Relaxed structures from a DFT study of interstitial Ag in ZrO2 (Pca21)

They can include metastable forms and reference structures, such as a clean host or a free molecule. Learned potentials proposed many of the starting structures, and made any amorphous part.

A periodic cell (AgO64Zr32, charge +1), relaxed in DD-RSH-CAM:
97
Lattice="10.5722 0 0 5.2861 -10.1442 0 5.2861 0 -10.1948" pbc="T T T"
Zr 16.247 -8.967 -10.168
Zr 10.657 -8.943 -10.159
Zr 18.678 -6.23 -10.176
Zr 10.732 -3.853 -10.164
Zr 16.048 -3.864 -10.171
Zr 13.431 -1.215 -10.168
Zr 8.148 -1.31 -10.12
Ag 13.563 -8.696 -9.854
O 9.656 -0.06 -9.017
O 20.055 -10.002 -8.888
O 12.041 -5.185 -8.905
O 17.322 -5.226 -8.898
O 9.403 -4.921 -8.903
O 14.678 -4.889 -8.918
O 12.208 -0.088 -8.912
O 6.853 -0.167 -8.807
O 11.307 -7.896 -8.404
O 16.608 -7.914 -8.398
O 8.684 -7.296 -8.428
O 6.065 -2.833 -8.427
O 11.366 -2.818 -8.429
O 8.721 -2.314 -8.415
O 14 -2.225 -8.39
O 13.888 -7.213 -8.238
Zr 18.402 -8.92 -7.583
Zr 15.691 -6.272 -7.63
Zr 10.414 -6.247 -7.62
Zr 7.767 -3.91 -7.61
Zr 13.083 -3.858 -7.607
Zr 5.173 -1.199 -7.607
Zr 10.471 -1.244 -7.583
Zr 12.939 -8.866 -7.329
O 14.366 -10.009 -6.372
O 11.755 -0.152 -6.363
O 9.098 -10.004 -6.343
O 6.465 -5.233 -6.34
O 11.769 -5.223 -6.348
O 9.114 -4.919 -6.347
O 14.424 -4.884 -6.336
O 6.408 -0.091 -6.275
O 7.186 -7.912 -5.856
O 9.814 -7.312 -5.9
O 15.089 -7.317 -5.869
O 7.184 -2.824 -5.877
O 12.466 -2.836 -5.876
O 4.561 -2.231 -5.861
O 9.829 -2.238 -5.829
O 12.416 -7.872 -5.694
Zr 16.01 -8.953 -5.112
Zr 8.091 -6.263 -5.071
Zr 5.452 -3.878 -5.069
Zr 10.738 -3.888 -5.053
Zr 13.386 -1.218 -5.089
Zr 10.649 -8.918 -4.987
Zr 13.431 -6.204 -5.03
Zr 8.085 -1.213 -5.045
O 9.359 -10.008 -3.812
O 14.677 -9.977 -3.809
O 6.779 -5.227 -3.79
O 12.059 -5.218 -3.795
O 9.408 -4.93 -3.798
O 14.723 -4.939 -3.787
O 6.741 -0.153 -3.789
O 12.021 -0.182 -3.816
O 6.027 -7.921 -3.406
O 8.726 -7.352 -3.376
O 13.982 -7.289 -3.287
O 6.056 -2.827 -3.327
O 11.326 -2.842 -3.3
O 3.41 -2.258 -3.345
O 8.693 -2.201 -3.3
O 11.301 -7.94 -3.224
Zr 7.739 -8.96 -2.612
Zr 13.092 -8.96 -2.555
Zr 7.767 -3.833 -2.552
Zr 5.192 -6.31 -2.49
Zr 10.427 -6.276 -2.494
Zr 13.09 -3.884 -2.531
Zr 5.129 -1.182 -2.531
Zr 10.45 -1.175 -2.524
O 9.09 -10.054 -1.333
O 6.478 -5.128 -1.254
O 3.844 -4.916 -1.252
O 9.134 -4.854 -1.276
O 6.528 -0.193 -1.257
O 14.416 -9.968 -1.247
O 11.773 -5.228 -1.25
O 1.17 -0.058 -1.238
O 7.08 -7.627 -1.044
O 12.546 -7.913 -0.769
O 1.928 -2.856 -0.776
O 7.233 -2.836 -0.752
O 4.561 -2.26 -0.806
O 9.894 -2.2 -0.755
O 4.543 -7.288 -0.748
O 9.867 -7.258 -0.707
Zr 8.063 -6.044 -0.026

A periodic cell (AgO64Zr32, net moment 1 μB), relaxed in DD-RSH-CAM:
97
Lattice="10.5722 0 0 5.2861 -10.1442 0 5.2861 0 -10.1948" pbc="T T T"
Zr 16.203 -8.974 -10.177
Zr 18.678 -6.24 -10.163
Zr 16.063 -3.856 -10.168
Zr 13.423 -1.196 -10.172
Zr 10.704 -8.963 -10.088
Zr 10.698 -3.822 -10.144
Zr 8.117 -1.24 -10.135
Ag 13.455 -8.6 -10.001
O 14.834 -10.128 -8.955
O 19.991 -9.995 -8.886
O 12.012 -5.191 -8.897
O 17.309 -5.242 -8.899
O 9.383 -4.912 -8.891
O 14.655 -4.858 -8.927
O 12.127 -0.123 -8.921
O 6.718 -0.326 -8.765
O 16.594 -7.931 -8.403
O 8.654 -7.28 -8.395
O 6.02 -2.903 -8.376
O 11.34 -2.835 -8.392
O 8.699 -2.298 -8.423
O 13.966 -2.22 -8.372
O 11.241 -7.944 -8.302
O 13.899 -7.167 -8.25
Zr 18.386 -8.941 -7.61
Zr 15.678 -6.277 -7.64
Zr 10.404 -6.242 -7.601
Zr 7.758 -3.905 -7.609
Zr 13.073 -3.87 -7.592
Zr 5.145 -1.217 -7.598
Zr 10.441 -1.233 -7.597
Zr 12.963 -8.931 -7.452
O 9.114 -10.005 -6.351
O 14.385 -10.022 -6.364
O 11.767 -0.173 -6.385
O 6.47 -5.248 -6.331
O 11.763 -5.218 -6.343
O 9.114 -4.92 -6.343
O 14.428 -4.896 -6.33
O 6.436 -0.121 -6.274
O 7.212 -7.935 -5.879
O 9.842 -7.294 -5.871
O 15.12 -7.319 -5.876
O 7.207 -2.843 -5.853
O 12.489 -2.851 -5.848
O 4.571 -2.25 -5.826
O 9.845 -2.24 -5.829
O 12.467 -7.895 -5.735
Zr 16.012 -8.974 -5.146
Zr 8.096 -6.272 -5.082
Zr 8.089 -1.205 -5.053
Zr 13.408 -1.221 -5.09
Zr 10.706 -8.911 -5.017
Zr 13.454 -6.247 -5.024
Zr 5.46 -3.911 -5.048
Zr 10.753 -3.886 -5.047
O 9.388 -10.012 -3.831
O 14.696 -9.985 -3.819
O 6.815 -5.231 -3.771
O 12.08 -5.233 -3.79
O 9.43 -4.931 -3.801
O 14.748 -4.95 -3.774
O 6.758 -0.151 -3.782
O 12.029 -0.194 -3.838
O 6.036 -7.927 -3.487
O 8.765 -7.358 -3.414
O 14.02 -7.303 -3.258
O 11.331 -2.852 -3.281
O 6.062 -2.82 -3.317
O 3.41 -2.249 -3.318
O 8.701 -2.197 -3.292
O 11.336 -7.928 -3.24
Zr 7.739 -8.936 -2.671
Zr 13.112 -8.963 -2.544
Zr 10.435 -6.272 -2.511
Zr 13.111 -3.902 -2.524
Zr 7.77 -3.821 -2.543
Zr 5.138 -1.177 -2.539
Zr 10.456 -1.174 -2.522
Zr 5.269 -6.373 -2.413
O 9.141 -9.993 -1.332
O 14.433 -9.981 -1.259
O 7.034 -7.452 -1.295
O 11.779 -5.229 -1.251
O 9.147 -4.835 -1.284
O 6.531 -0.184 -1.266
O 1.208 -0.068 -1.258
O 6.46 -5.055 -1.238
O 3.845 -4.919 -1.232
O 12.535 -7.922 -0.755
O 1.938 -2.852 -0.756
O 4.561 -2.216 -0.786
O 4.559 -7.291 -0.678
O 9.852 -7.249 -0.707
O 7.231 -2.813 -0.733
O 9.904 -2.189 -0.732
Zr 8.061 -5.997 -0.02

A periodic cell (AgO64Zr32, charge -1), relaxed in DD-RSH-CAM:
97
Lattice="10.5722 0 0 5.2861 -10.1442 0 5.2861 0 -10.1948" pbc="T T T"
Zr 16.147 -8.984 -10.164
Zr 18.656 -6.258 -10.156
Zr 13.294 -6.032 -10.17
Zr 16.025 -3.873 -10.171
Zr 13.389 -1.199 -10.166
Ag 13.361 -8.571 -10.132
Zr 10.647 -3.817 -10.13
Zr 8.073 -1.215 -10.137
Zr 10.68 -9.001 -10.037
O 19.94 -10.018 -8.868
O 17.275 -5.263 -8.907
O 11.952 -5.221 -8.878
O 9.338 -4.918 -8.882
O 14.613 -4.848 -8.921
O 12.083 -0.142 -8.916
O 9.512 -0.005 -8.944
O 6.643 -0.4 -8.767
O 16.543 -7.955 -8.384
O 8.607 -7.282 -8.381
O 5.967 -2.945 -8.354
O 11.305 -2.854 -8.376
O 8.661 -2.308 -8.424
O 13.921 -2.232 -8.353
O 11.139 -8.019 -8.179
O 13.864 -7.105 -8.164
Zr 18.351 -8.956 -7.611
Zr 12.94 -8.931 -7.553
Zr 10.371 -6.255 -7.59
Zr 15.639 -6.277 -7.626
Zr 7.718 -3.912 -7.614
Zr 13.042 -3.894 -7.585
Zr 5.109 -1.238 -7.581
Zr 10.407 -1.245 -7.593
O 14.361 -10.023 -6.379
O 11.747 -0.189 -6.392
O 9.089 -10.01 -6.347
O 6.45 -5.252 -6.325
O 11.733 -5.224 -6.333
O 9.09 -4.918 -6.343
O 14.403 -4.891 -6.312
O 6.422 -0.138 -6.279
O 17.764 -7.949 -5.885
O 9.823 -7.28 -5.863
O 7.18 -2.846 -5.853
O 15.121 -7.302 -5.84
O 12.463 -2.864 -5.836
O 4.546 -2.258 -5.803
O 9.818 -2.242 -5.819
O 12.465 -7.907 -5.73
Zr 15.972 -8.993 -5.167
Zr 8.078 -6.279 -5.091
Zr 8.052 -1.194 -5.068
Zr 13.384 -1.227 -5.086
Zr 10.704 -8.907 -5.037
Zr 13.434 -6.274 -5.015
Zr 5.436 -3.924 -5.032
Zr 10.727 -3.892 -5.04
O 11.995 -0.213 -3.855
O 9.372 -10.026 -3.846
O 14.661 -9.997 -3.824
O 6.798 -5.242 -3.761
O 12.054 -5.242 -3.783
O 9.401 -4.941 -3.799
O 14.724 -4.948 -3.761
O 6.73 -0.159 -3.781
O 5.987 -7.962 -3.523
O 8.792 -7.402 -3.487
O 11.296 -2.866 -3.27
O 6.032 -2.83 -3.307
O 3.374 -2.254 -3.308
O 8.662 -2.206 -3.286
O 11.327 -7.933 -3.234
O 14.002 -7.309 -3.221
Zr 7.702 -8.919 -2.718
Zr 13.083 -8.969 -2.538
Zr 10.4 -6.279 -2.511
Zr 13.087 -3.915 -2.514
Zr 7.745 -3.833 -2.517
Zr 5.108 -1.178 -2.542
Zr 10.419 -1.181 -2.524
Zr 5.294 -6.386 -2.395
O 7.082 -7.278 -1.54
O 9.113 -10 -1.346
O 14.397 -9.994 -1.255
O 11.75 -5.242 -1.253
O 9.119 -4.864 -1.278
O 6.49 -0.184 -1.26
O 1.164 -0.069 -1.28
O 6.404 -5.009 -1.217
O 3.808 -4.939 -1.221
O 4.522 -2.217 -0.785
O 12.527 -7.946 -0.728
O 9.844 -7.274 -0.705
O 1.904 -2.855 -0.744
O 7.199 -2.803 -0.718
O 9.871 -2.201 -0.728
O 4.61 -7.292 -0.615

A periodic cell (AgO64Zr32, charge -2, net moment 1 μB), relaxed in DD-RSH-CAM:
97
Lattice="10.5722 0 0 5.2861 -10.1442 0 5.2861 0 -10.1948" pbc="T T T"
Zr 16.114 -8.974 -10.18
Zr 18.655 -6.256 -10.16
Zr 13.306 -5.996 -10.167
Zr 16.037 -3.871 -10.177
Zr 13.375 -1.199 -10.165
Ag 13.315 -8.558 -10.118
Zr 10.653 -3.821 -10.143
Zr 8.072 -1.148 -10.126
Zr 10.67 -9.025 -10.038
O 14.798 -10.135 -8.924
O 19.913 -10.02 -8.863
O 17.278 -5.266 -8.91
O 9.323 -4.907 -8.894
O 14.631 -4.837 -8.881
O 12.07 -0.143 -8.92
O 11.907 -5.254 -8.839
O 6.606 -0.425 -8.74
O 16.542 -7.951 -8.391
O 8.606 -7.283 -8.383
O 11.309 -2.85 -8.398
O 8.654 -2.289 -8.4
O 13.913 -2.233 -8.356
O 5.963 -2.954 -8.342
O 11.136 -8.026 -8.187
O 13.871 -7.13 -8.126
Zr 18.339 -8.96 -7.619
Zr 12.932 -8.947 -7.554
Zr 15.636 -6.279 -7.622
Zr 10.371 -6.25 -7.607
Zr 7.719 -3.905 -7.623
Zr 13.038 -3.915 -7.604
Zr 5.094 -1.244 -7.577
Zr 10.407 -1.25 -7.598
O 9.081 -10.015 -6.35
O 14.355 -10.024 -6.368
O 9.092 -4.922 -6.354
O 11.745 -0.191 -6.395
O 6.454 -5.255 -6.326
O 11.739 -5.235 -6.317
O 14.398 -4.892 -6.299
O 6.417 -0.143 -6.261
O 17.766 -7.949 -5.891
O 9.828 -7.284 -5.87
O 12.461 -2.862 -5.852
O 15.129 -7.298 -5.82
O 7.185 -2.853 -5.847
O 4.546 -2.262 -5.797
O 9.823 -2.243 -5.817
O 12.47 -7.917 -5.722
Zr 15.973 -8.999 -5.168
Zr 8.085 -6.28 -5.098
Zr 8.05 -1.201 -5.065
Zr 13.383 -1.232 -5.086
Zr 10.702 -8.903 -5.027
Zr 13.435 -6.274 -5.011
Zr 5.437 -3.931 -5.031
Zr 10.732 -3.896 -5.044
O 12.004 -0.208 -3.86
O 9.379 -10.038 -3.85
O 14.663 -9.999 -3.819
O 6.807 -5.246 -3.769
O 12.065 -5.231 -3.778
O 14.736 -4.954 -3.755
O 9.401 -4.945 -3.816
O 6.738 -0.163 -3.774
O 5.988 -7.969 -3.531
O 8.8 -7.412 -3.499
O 11.296 -2.865 -3.28
O 6.03 -2.833 -3.317
O 3.371 -2.252 -3.307
O 8.658 -2.211 -3.288
O 11.336 -7.932 -3.237
O 14.001 -7.311 -3.214
Zr 7.706 -8.911 -2.702
Zr 13.081 -8.97 -2.533
Zr 10.409 -6.269 -2.507
Zr 13.088 -3.905 -2.492
Zr 7.751 -3.839 -2.517
Zr 5.113 -1.18 -2.539
Zr 10.42 -1.187 -2.525
Zr 5.302 -6.397 -2.396
O 7.079 -7.292 -1.551
O 9.154 -9.961 -1.356
O 14.388 -9.999 -1.254
O 11.782 -5.248 -1.251
O 9.178 -4.822 -1.305
O 6.49 -0.179 -1.257
O 1.143 -0.089 -1.303
O 6.401 -5.005 -1.238
O 3.82 -4.94 -1.223
O 1.886 -2.841 -0.752
O 4.515 -2.212 -0.785
O 12.534 -7.955 -0.72
O 9.895 -7.251 -0.737
O 7.188 -2.787 -0.748
O 9.864 -2.188 -0.717
O 4.612 -7.301 -0.617

A periodic cell (AgO64Zr32, charge -3), relaxed in DD-RSH-CAM:
97
Lattice="10.5722 0 0 5.2861 -10.1442 0 5.2861 0 -10.1948" pbc="T T T"
O 9.738 -0.238 -9.318
O 17.449 -10.087 -9.062
O 20.067 -9.997 -9.027
O 12.072 -5.18 -8.979
O 17.32 -5.279 -8.935
O 14.64 -4.957 -8.914
O 9.399 -4.931 -8.947
O 6.785 -0.128 -8.939
Ag 14.727 -8.275 -8.669
O 11.409 -7.729 -8.716
O 11.325 -2.821 -8.474
O 5.99 -2.898 -8.427
O 8.627 -2.261 -8.432
O 13.941 -2.194 -8.433
O 8.644 -7.283 -8.297
Zr 7.786 -3.928 -7.681
Zr 13.048 -3.901 -7.693
Zr 5.145 -1.198 -7.712
Zr 10.429 -1.203 -7.698
Zr 18.356 -8.969 -7.619
Zr 10.434 -6.339 -7.529
O 16.543 -8.009 -7.363
Zr 15.576 -6.158 -7.402
Zr 12.566 -8.729 -7.338
O 13.525 -6.905 -7.049
O 9.14 -9.997 -6.477
O 14.417 -9.954 -6.528
O 11.838 -0.26 -6.454
O 6.531 -5.223 -6.354
O 11.738 -5.156 -6.393
O 9.12 -4.887 -6.396
O 6.468 -0.25 -6.364
O 14.491 -4.697 -6.322
O 7.206 -2.857 -5.887
O 12.467 -2.855 -5.896
O 4.584 -2.163 -5.859
O 9.827 -2.213 -5.899
O 9.941 -7.088 -5.597
O 7.471 -8.118 -5.454
O 15.336 -7.002 -5.34
Zr 16.097 -8.879 -5.237
Zr 13.365 -1.193 -5.188
Zr 8.097 -1.135 -5.208
Zr 10.702 -8.936 -5.081
O 12.634 -8.223 -5.095
Zr 13.412 -6.285 -5.065
Zr 8.096 -6.23 -5.05
Zr 10.718 -3.863 -5.123
Zr 5.463 -3.842 -5.099
O 14.64 -9.952 -3.961
O 9.286 -10.013 -3.93
O 6.651 -0.282 -3.892
O 11.94 -0.217 -3.92
O 11.989 -5.259 -3.844
O 6.723 -5.229 -3.817
O 14.625 -4.858 -3.802
O 9.335 -4.839 -3.842
O 3.333 -2.242 -3.388
O 8.653 -2.185 -3.351
O 6.011 -2.897 -3.32
O 11.288 -2.873 -3.319
O 5.936 -8.024 -3.244
O 8.626 -7.194 -3.245
O 13.862 -7.173 -3.105
O 11.156 -8.115 -2.982
Zr 13.07 -8.974 -2.768
Zr 7.728 -8.947 -2.713
Zr 5.075 -1.242 -2.679
Zr 5.104 -6.283 -2.594
Zr 10.393 -6.231 -2.595
Zr 13.055 -3.899 -2.555
Zr 7.768 -3.847 -2.555
Zr 10.397 -1.16 -2.635
O 9.134 -9.995 -1.462
O 14.429 -9.965 -1.406
O 6.577 -0.313 -1.432
O 1.242 -0.202 -1.352
O 6.445 -5.216 -1.319
O 11.767 -5.237 -1.292
O 3.826 -4.93 -1.282
O 9.132 -4.88 -1.301
O 7.244 -7.929 -0.937
O 9.859 -7.213 -0.898
O 4.537 -2.299 -0.915
O 1.929 -2.89 -0.75
O 7.24 -2.863 -0.765
O 9.874 -2.214 -0.799
O 12.524 -7.96 -0.694
O 4.584 -7.279 -0.746
Zr 10.786 -9.004 -0.497
Zr 5.54 -8.951 -0.106
Zr 8.104 -6.302 -0.081
Zr 8.137 -1.147 -0.065
Zr 13.421 -6.27 -0.014
Zr 5.449 -3.903 -0.031
Zr 10.734 -3.912 -0.011
Zr 2.832 -1.187 -0.022

A periodic cell (AgO64Zr32, charge -2, atomic moments summing to 0.8 μB), relaxed in r2SCAN:
97
Lattice="10.5722 0 0 5.2861 -10.1442 0 5.2861 0 -10.1948" pbc="T T T"
Zr 13.391 -6.268 -10.175
Zr 10.707 -3.92 -10.172
Zr 16.036 -3.85 -10.19
Zr 18.501 -6.383 -10.06
O 16.711 -7.305 -9.193
O 14.589 -9.913 -8.991
O 12.027 -0.115 -8.959
O 19.929 -9.96 -8.914
O 11.977 -5.273 -8.909
O 17.357 -5.021 -8.892
O 9.363 -4.912 -8.884
O 14.595 -4.804 -8.948
O 6.688 -0.206 -8.915
O 11.304 -2.873 -8.379
O 8.665 -2.166 -8.402
O 11.242 -7.982 -8.336
O 13.892 -7.195 -8.334
O 5.997 -2.83 -8.345
O 13.901 -2.156 -8.329
O 8.589 -7.259 -8.212
Zr 13.033 -3.875 -7.651
Zr 12.973 -8.98 -7.647
Ag 15.774 -8.545 -7.581
Zr 10.424 -6.246 -7.637
Zr 15.763 -6.007 -7.63
Zr 7.847 -3.825 -7.61
Zr 5.124 -1.184 -7.642
Zr 10.425 -1.159 -7.601
Zr 18.396 -9.022 -7.519
O 14.324 -10.092 -6.356
O 11.83 -5.291 -6.371
O 9.208 -4.884 -6.352
O 14.471 -4.808 -6.352
O 6.479 -0.188 -6.373
O 9.189 -9.99 -6.332
O 6.61 -5.282 -6.32
O 11.91 -0.426 -6.242
O 12.559 -7.988 -5.799
O 9.926 -7.248 -5.793
O 12.55 -2.971 -5.764
O 7.219 -2.899 -5.802
O 9.863 -2.264 -5.822
O 4.614 -2.199 -5.769
O 7.378 -8.066 -5.607
O 15.238 -7.085 -5.551
Zr 10.738 -8.971 -5.09
Zr 8.13 -6.259 -5.083
Zr 13.429 -6.263 -5.092
Zr 5.465 -3.925 -5.071
Zr 10.775 -3.917 -5.088
Zr 8.087 -1.241 -5.068
Zr 16.107 -8.96 -5.032
Zr 13.41 -1.235 -5.048
O 9.371 -9.975 -3.809
O 14.675 -10 -3.829
O 6.714 -5.284 -3.782
O 12.007 -5.291 -3.79
O 9.361 -4.887 -3.81
O 14.63 -4.858 -3.769
O 6.703 -0.231 -3.849
O 12.036 -0.185 -3.741
O 11.28 -7.989 -3.302
O 13.924 -7.268 -3.253
O 8.64 -7.248 -3.29
O 6.016 -2.905 -3.263
O 11.285 -2.901 -3.254
O 3.353 -2.225 -3.216
O 8.653 -2.211 -3.229
O 5.998 -7.965 -3.138
Zr 13.095 -9.007 -2.644
Zr 10.412 -6.271 -2.567
Zr 5.119 -1.224 -2.562
Zr 7.796 -8.924 -2.514
Zr 5.074 -6.263 -2.5
Zr 7.77 -3.914 -2.52
Zr 13.057 -3.938 -2.503
Zr 10.445 -1.194 -2.535
O 9.164 -10.003 -1.306
O 14.446 -9.968 -1.285
O 9.155 -4.899 -1.262
O 6.539 -0.245 -1.323
O 6.489 -5.274 -1.246
O 11.741 -5.287 -1.224
O 3.811 -4.92 -1.218
O 1.233 -0.194 -1.244
O 12.556 -8.005 -0.956
O 9.72 -7.377 -0.925
O 7.197 -7.971 -0.654
O 1.924 -2.864 -0.732
O 7.233 -2.905 -0.699
O 4.586 -2.215 -0.727
O 9.872 -2.168 -0.697
O 4.53 -7.266 -0.63
Zr 10.803 -8.93 -0.178
Zr 5.426 -8.974 -0.01
Zr 2.819 -1.168 -0.012
Zr 8.081 -1.18 -0.003
